Monoclinic La8SeO3 from first principles

This crystal was built from Sc2S (P63mc) by replacing S by O, then replacing Sc by La, then replacing 25% of the O by Se in an ordered pattern.

Method
Our DFT code relaxed the cell in r2SCAN, with our DFT code's soft PAW datasets, plane waves to 500 eV, Gaussian smearing of 0.1 eV. A copy was also relaxed with PBEsol (our DFT code).

Computing times, on virtual CPUs of a shared AMD EPYC server
Method | k-points | One run
r2SCAN (our DFT code) | 9×9×9 | 4 min on 12 CPUs
r2SCAN (VASP) | 9×9×9 | not given
PBEsol (our DFT code) | 9×9×9 | 2.4 min on 12 CPUs
r2SCAN (our DFT code, second run) | 9×9×9 | 5.7 min on 4 CPUs
One run is the wall time to compute the 12-atom cell from scratch, at fixed geometry with those k-points, plus any analysis of its bands, orbitals and charges, which differs between methods.

The density of states is a broadened average over interpolated bands, and can be 20% or more from the value at the Fermi level itself.

Structure
{"space_group": "Cm (No. 8)", "abc_angstrom": [26.04, 3.824, 6.901], "angles": [90, 101.08, 90], "sites": [["Se", "2a", 0.4334, 0, 0.8038], ["O", "2a", 0.9313, 0, 0.3037], ["O", "2a", 0.6852, 0, 0.3119], ["O", "2a", 0.1851, 0, 0.8092], ["La", "2a", 0.9984, 0, 0.0695], ["La", "2a", 0.4918, 0, 0.4853], ["La", "2a", 0.2331, 0, 0.1846], ["La", "2a", 0.7356, 0, 0.6922], ["La", "2a", 0.1322, 0, 0.4447], ["La", "2a", 0.6305, 0, 0.94], ["La", "2a", 0.8683, 0, 0.5365], ["La", "2a", 0.3744, 0, 0.1178]]}

Properties
Property | Method and value
Formation energy (eV/atom) | r2SCAN gives −1.680, PBEsol gives −1.555
Volume per atom (Å³) | r2SCAN gives 28.10, PBEsol gives 26.64
Density of states within 0.4 eV of E_F (states/eV per atom) | r2SCAN gives 1.03, PBEsol gives 1.19

It has no band gap in r2SCAN, and the states at the Fermi level are mainly La d. The machine-learned potential SevenNet-0 has no result, as it relaxes the crystal to another structure.

Stability
Its r2SCAN energy of mixing from La2O and La2Se in the P63mc structure is +51 meV/atom.